In3Ga3PAs5 (R3)

The starting structure is that of InAs (P6_3mc), with 1/6 of the As replaced by P and 1/2 of the In replaced by Ga in one ordered arrangement.

How was it computed?
r2SCAN: meta-GGA DFT (VASP), gave the structure
HSE06: hybrid DFT (VASP), at the r2SCAN geometry
PBEsol: plane-wave DFT (VASP), relaxed for itself

Computing times, on virtual CPUs of a shared Intel Xeon server
Method | k-points | One run
r2SCAN (VASP) | 5×5×5 | 2.7 min on 6 CPUs
PBEsol (VASP) | 5×5×5 | 5.1 min on 1 CPU
SCAN (VASP) | 5×5×5 | 19 min on 2 CPUs
HSE06 (VASP) | 3×3×3 | 6.2 min on 16 CPUs
r2SCAN0 (VASP) | 2×2×2 | 8.3 min on 4 CPUs
One run is the wall time to compute the 12-atom cell from scratch, at fixed geometry with those k-points, plus any analysis of its bands, orbitals and charges, which differs between methods. Semilocal runs correct the energies, forces and stresses of r2SCAN0 (VASP) for a coarse k-mesh, and a single run's time leaves them out.

The formation energy's elemental references include orthorhombic P.

Where are the atoms?
Trigonal, R3 (No. 146, hexagonal axes), with a = 7.141 Å, c = 20.489 Å
P 3a (0, 0, 0.0372)
Ga 9b (0.0020, 0.3259, 0.0004)
As 9b (0.3332, 0.0026, 0.2139), 3a (0, 0, 0.7026), 3a (0, 0, 0.3717)
In 3a (0, 0, 0.1632), 3a (0, 0, 0.8310), 3a (0, 0, 0.5007)

What does the calculation predict?
Property | r2SCAN | HSE06 | PBEsol
Band gap (eV) | 0.14 | 0.50 | 0.00
Formation energy (eV/atom) | −0.375 | n/a | −0.215
Volume per atom (Å³) | 25.13 | n/a | 24.94

The r2SCAN gap is so narrow that the bands may be crossed or inverted. r2SCAN0 typically makes a semiconductor's gap 0.7 eV too wide. The hybrid r2SCAN0 in the program VASP disagrees on the band gap, giving 1.41 eV. VdW-DF2 in the program VASP disagrees on the volume per atom, giving 28.61 Å³. The tight-binding model GFN1-xTB has no result, as it failed a test of convergence.

What is known of its stability?
At 0 K, the machine-learned potential MACE-MPA-0 finds no imaginary vibration at the zone centre.